Orthorhombic Hf2ZrS6 from first principles

Hf2ZrS6 was built from Hf2TiO6 (Immm; itself made from HfO2 by substitution) by replacing Ti by Zr, then replacing O by S.

Structure relaxed by PBE in the program VASP. Relaxed separately: the machine-learned potential MACE-MPA-0.

Computing times, on virtual CPUs of a shared server
Method | k-points | One run
PBE (VASP) | 7×7×7 | 3.6 min on 4 CPUs
MACE-MPA-0 | n/a | under 1 s on 1 CPU
One run is the wall time to compute the 9-atom cell from scratch, at fixed geometry with those k-points, plus any analysis of its bands, orbitals and charges, which differs between methods.

A machine-learned potential finds that this structure, once disturbed, distorts and gains at least 266 meV per atom. The formation energy's elemental references include the S8 molecule.

data_Hf2ZrS6
_symmetry_space_group_name_H-M 'Immm'
_symmetry_Int_Tables_number 71
_cell_length_a 4.412
_cell_length_b 6.232
_cell_length_c 13.214
_cell_angle_alpha 90
_cell_angle_beta 90
_cell_angle_gamma 90
loop_
_atom_site_label
_atom_site_fract_x
_atom_site_fract_y
_atom_site_fract_z
S1 0 0.2516 0.3322
S2 0 0.2473 0
Zr1 0 0 0.5
Hf1 0 0 0.167

Hf has 8 S at 2.69 Å; Zr has 8 S at 2.71 to 2.72 Å.

Formation energy (eV/atom): PBE gives −1.237, MACE-MPA-0 gives −1.271
Volume per atom (Å³): PBE gives 20.18, MACE-MPA-0 gives 20.28

It has no band gap in PBE.

At 0 K, MACE-MPA-0 finds it unstable, with imaginary vibration at the zone centre (down to 41i cm⁻¹).